Relaxed structures: W4Ge3Si5

One point defect at a time was put into W4Ge3Si5: Ge vacancy (site 1 of 3); Si-on-Ge antisite (site 1 of 3); H interstitial. The perfect cell has 36 atoms. Its lattice was held, and the atoms relaxed.

W4Ge3Si5 (Cm), relaxed in PBEsol:
{"group": "Cm", "cell": {"a": 8.584, "b": 3.243, "c": 12.567, "beta": 107.09}, "sites": [["Ge", "2a", 0.0007, 0.5, 0.8358], ["Ge", "2a", 0.2504, 0.5, 0.085], ["Ge", "2a", 0.4985, 0.5, 0.663], ["Si", "2a", 0.0047, 0.5, 0.1702], ["Si", "2a", 0.2444, 0, 0.5799], ["Si", "2a", 0.25, 0.5, 0.4151], ["Si", "2a", 0.2545, 0, 0.916], ["Si", "2a", 0.499, 0.5, 0.3343], ["W", "2a", 0.2496, 0.5, 0.7489], ["W", "2a", 0.2501, 0, 0.2532], ["W", "2a", 0.4988, 0.5, 0.0023], ["W", "2a", 0.4992, 0, 0.4964]]}

A neutral Ge vacancy (site 1 of 3) in W4Ge3Si5 (Cm), 36-atom cell, relaxed in PBEsol:
35
Lattice="4.2922 -4.8638 -0.0165 -4.2922 -4.8638 0.0165 3.6475 0 -12.0258" pbc="T T T"
Si 1.247 -6.386 -10.932
Si 5.245 -4.864 -10.928
Si 1.247 -3.341 -10.932
Ge 3.036 -8.076 -10.081
Ge 3.036 -1.651 -10.081
W 4.909 -6.509 -8.98
W 0.543 -4.864 -8.971
W 4.909 -3.219 -8.98
Ge 2.449 -6.393 -8.103
Ge 2.449 -3.335 -8.103
Ge -1.847 -4.864 -7.966
Si 0.018 -6.5 -6.971
Si 4.3 -4.864 -7.029
Si 0.018 -3.228 -6.971
W 1.827 -8.1 -5.972
W 1.819 -4.864 -5.957
W 1.827 -1.628 -5.972
Si 3.658 -6.483 -5.021
Si -0.632 -4.864 -4.995
Si 3.658 -3.245 -5.021
Si 1.224 -6.49 -4.012
Si -3.07 -4.864 -4.006
Si 1.224 -3.238 -4.012
W 3.071 -4.864 -3.064
W -1.233 -6.481 -3.046
W -1.233 -3.246 -3.046
Si 0.585 -8.101 -2.026
Si 0.578 -4.864 -2.041
Si 0.585 -1.626 -2.026
Ge 2.436 -6.468 -0.987
Ge -1.816 -4.864 -0.951
Ge 2.436 -3.26 -0.987
W 0.024 -6.525 -0.07
W 0.024 -3.202 -0.07
W 4.296 -4.864 -0.049

A neutral Si-on-Ge antisite (site 1 of 3) in W4Ge3Si5 (Cm), 36-atom cell, relaxed in PBEsol:
36
Lattice="4.2922 -4.8638 -0.0165 -4.2922 -4.8638 0.0165 3.6475 0 -12.0258" pbc="T T T"
Si 1.176 -6.468 -10.994
Si 5.432 -4.864 -11.015
Si 1.176 -3.26 -10.994
Ge 3.042 -8.109 -10.053
Si 3.057 -4.864 -10.058
Ge 3.042 -1.618 -10.053
W 4.867 -6.473 -9.024
W 0.609 -4.864 -9.01
W 4.867 -3.254 -9.024
Ge 2.431 -6.471 -7.993
Ge -1.861 -4.864 -7.958
Ge 2.431 -3.256 -7.993
Si 0.018 -6.488 -6.97
Si 4.307 -4.864 -6.985
Si 0.018 -3.239 -6.97
W 1.818 -8.105 -5.975
W 1.816 -4.864 -5.972
W 1.818 -1.623 -5.975
Si 3.659 -6.486 -5.002
Si -0.633 -4.864 -4.985
Si 3.659 -3.242 -5.002
Si 1.227 -6.484 -4.02
Si -3.065 -4.864 -4.005
Si 1.227 -3.243 -4.02
W 3.067 -4.864 -3.052
W -1.225 -6.486 -3.034
W -1.225 -3.241 -3.034
Si 0.578 -8.106 -2.043
Si 0.579 -4.864 -2.042
Si 0.578 -1.622 -2.043
Ge 2.452 -6.486 -1.023
Ge -1.84 -4.864 -1.011
Ge 2.452 -3.242 -1.023
W 0.013 -6.475 -0.007
W -4.273 -4.864 -0.011
W 0.013 -3.253 -0.007

A neutral H interstitial in W4Ge3Si5 (Cm), 36-atom cell, relaxed in PBEsol:
37
Lattice="4.2922 -4.8638 -0.0165 -4.2922 -4.8638 0.0165 3.6475 0 -12.0258" pbc="T T T"
Si 1.116 -6.47 -11.021
Si 5.408 -4.879 -11.038
Si 1.133 -3.243 -11.021
Ge 2.942 -8.106 -10.14
Ge 3.014 -4.859 -10.054
Ge 3.014 -1.626 -10.054
W 4.863 -6.471 -9.017
W 0.571 -4.878 -9.001
W 4.856 -3.243 -9.013
H -0.152 -3.243 -8.498
Ge 2.401 -6.475 -7.968
Ge 6.694 -4.874 -7.985
Ge 2.418 -3.243 -7.964
Si -0.009 -6.489 -6.959
Si 4.283 -4.86 -6.975
Si -0.009 -3.243 -6.764
W 1.803 -8.106 -5.961
W 1.788 -4.865 -5.964
W 1.788 -1.62 -5.964
Si 3.63 -6.456 -4.966
Si 3.636 -3.243 -4.993
Si -0.662 -4.892 -4.95
Si 1.202 -6.49 -4.01
Si 5.494 -4.859 -4.026
Si 1.204 -3.243 -4
W -1.251 -6.488 -3.031
W 3.041 -4.861 -3.048
W -1.249 -3.243 -3.031
Si 0.554 -8.106 -2.042
Si 0.552 -4.864 -2.044
Si 0.552 -1.621 -2.044
Ge 2.425 -6.486 -1.033
Ge -1.867 -4.863 -1.017
Ge 2.417 -3.243 -1.036
W -0.011 -6.486 -0.03
W 4.281 -4.863 -0.047
W -0.01 -3.243 -0.026
